Crystal record: YSc3Al4N8 (R-3m)

This crystal was modelled from ScAlN2 (R-3m; itself made from ScN by substitution) by replacing 25% of the Sc by Ga in an ordered pattern, then replacing Ga by Y.

PBE: plane-wave DFT (VASP), gave the structure
PET-MAD-S 1.6+D3(BJ): machine-learned potential, relaxed for itself
LDA: all-electron DFT (FLEUR), at the PBE geometry

Computing times, on virtual CPUs of a shared server
Method | k-points | One run
PBE (VASP) | 5×5×5 | not given
LDA (FLEUR) | 5×5×5 | 5.9 min on 2 CPUs
revTPSS (VASP) | 5×5×5 | not given
PET-MAD-S 1.6+D3(BJ) | n/a | under 1 s on 1 CPU
One run is the wall time to compute the 16-atom cell from scratch, at fixed geometry with those k-points, plus any analysis of its bands, orbitals and charges, which differs between methods.

Band gap (eV): PBE gives 0.73, LDA gives 0.62
Formation energy (eV/atom): PBE gives −1.406, PET-MAD-S 1.6+D3(BJ) gives −1.780
Volume per atom (Å³): PBE gives 10.41, PET-MAD-S 1.6+D3(BJ) gives 10.06
Bulk modulus (GPa): PET-MAD-S 1.6+D3(BJ) gives 214
Harmonic-mean electron mass (m_e): PBE gives 0.363
Harmonic-mean hole mass (m_e): PBE gives 0.47

In PBE the gap is direct; the valence edge is mainly N p; the conduction edge is mainly Sc d.

At 0 K, PET-MAD-S 1.6+D3(BJ) finds no imaginary vibration at the zone centre.

The crystal is trigonal (R-3m). Its primitive cell in extended XYZ format, in Å:
16
Lattice="3.1008 -1.7903 5.0006 0 3.5805 5.0006 -3.1008 -1.7903 5.0006" pbc="T T T"
N 0 0 11.351
N -1.511 -0.872 6.373
N 0 1.745 6.373
N 1.511 -0.872 6.373
N 0 -1.745 8.629
N -1.511 0.872 8.629
N 0 0 3.651
N 1.511 0.872 8.629
Al -1.55 -0.895 2.5
Al 0 0 7.501
Al 1.55 -0.895 2.5
Al 0 1.79 2.5
Y 0 0 0
Sc 1.55 0.895 5.001
Sc 0 -1.79 5.001
Sc -1.55 0.895 5.001